Relaxed structures from a DFT study of Ga on Mo's site in MoSe2 (P63/mmc)

They can include metastable forms and reference structures, such as a clean host or a free molecule. Learned potentials proposed many of the starting structures, and made any amorphous part.

A periodic cell (GaMo17Se36, charge -3), relaxed in DD-RSH-CAM:
54
Lattice="9.916 0 0 4.958 8.5875 0 0 0 13.0926" pbc="T T T"
Se 4.967 0.939 1.572
Se 3.282 3.802 1.65
Se 6.611 3.821 1.638
Se 9.903 3.886 1.639
Se 4.962 6.671 1.642
Se 8.28 6.694 1.604
Se 11.561 6.7 1.579
Se 1.692 0.912 1.651
Se 8.232 0.933 1.662
Mo 3.399 1.862 3.264
Mo 6.507 1.894 3.26
Ga 9.945 1.936 3.264
Mo 4.949 4.761 3.262
Mo 8.239 4.849 3.259
Mo 11.573 4.87 3.26
Mo 13.165 7.547 3.264
Mo 6.661 7.566 3.265
Mo 9.924 7.64 3.262
Se 1.7 0.907 4.882
Se 8.231 0.929 4.864
Se 3.28 3.804 4.874
Se 6.614 3.821 4.88
Se 9.903 3.878 4.877
Se 4.962 6.668 4.888
Se 8.283 6.691 4.919
Se 11.559 6.697 4.945
Se 4.969 0.938 4.951
Se 3.304 1.907 8.157
Se 6.614 1.905 8.157
Se 9.917 1.909 8.159
Se 4.957 4.769 8.159
Se 8.264 4.769 8.159
Se 11.567 4.769 8.158
Se 6.609 7.631 8.158
Se 9.917 7.634 8.163
Se 13.222 7.636 8.156
Mo 1.658 0.954 9.8
Mo 4.962 0.961 9.802
Mo 8.267 0.956 9.801
Mo 3.306 3.817 9.801
Mo 6.615 3.817 9.801
Mo 9.919 3.823 9.803
Mo 4.96 6.683 9.802
Mo 8.263 6.68 9.802
Mo 11.576 6.681 9.801
Se 3.303 1.905 11.445
Se 6.615 1.905 11.447
Se 9.918 1.907 11.443
Se 4.957 4.769 11.444
Se 8.261 4.769 11.445
Se 11.569 4.77 11.445
Se 6.61 7.634 11.445
Se 9.918 7.632 11.44
Se 13.222 7.637 11.445

A periodic cell (GaMo17Se36, atomic moments summing to 0.9 μB), relaxed in r2SCAN+rVV10:
54
Lattice="9.916 0 0 4.958 8.5875 0 0 0 13.0926" pbc="T T T"
Se 8.302 6.701 1.545
Se 1.73 0.888 1.623
Se 4.974 0.945 1.587
Se 8.235 0.929 1.631
Se 3.296 3.812 1.64
Se 6.628 3.819 1.63
Se 9.905 3.916 1.628
Se 4.97 6.698 1.624
Se 11.564 6.703 1.572
Ga 9.982 1.949 3.242
Mo 3.4 1.88 3.277
Mo 6.543 1.895 3.276
Mo 4.966 4.787 3.277
Mo 8.23 4.905 3.276
Mo 11.588 4.885 3.277
Mo 6.705 7.527 3.275
Mo 9.923 7.636 3.276
Mo 13.169 7.566 3.275
Se 1.721 0.893 4.916
Se 8.249 0.938 4.903
Se 3.296 3.812 4.914
Se 6.629 3.818 4.923
Se 9.907 3.904 4.912
Se 4.971 6.699 4.928
Se 4.974 0.944 4.966
Se 8.302 6.7 5.007
Se 11.565 6.703 4.98
Se 3.316 1.915 8.159
Se 6.624 1.914 8.159
Se 9.928 1.915 8.16
Se 4.968 4.777 8.159
Se 8.274 4.776 8.161
Se 11.58 4.776 8.159
Se 6.62 7.641 8.162
Se 9.929 7.643 8.165
Se 13.234 7.642 8.16
Mo 1.668 0.965 9.819
Mo 4.973 0.968 9.818
Mo 8.279 0.965 9.819
Mo 3.319 3.826 9.818
Mo 6.625 3.826 9.817
Mo 9.931 3.827 9.818
Mo 4.972 6.688 9.818
Mo 8.277 6.688 9.818
Mo 11.587 6.688 9.817
Se 3.317 1.915 11.477
Se 6.624 1.915 11.477
Se 9.928 1.915 11.478
Se 4.968 4.776 11.476
Se 8.273 4.776 11.474
Se 11.581 4.777 11.476
Se 6.62 7.639 11.475
Se 9.93 7.64 11.471
Se 13.233 7.641 11.476
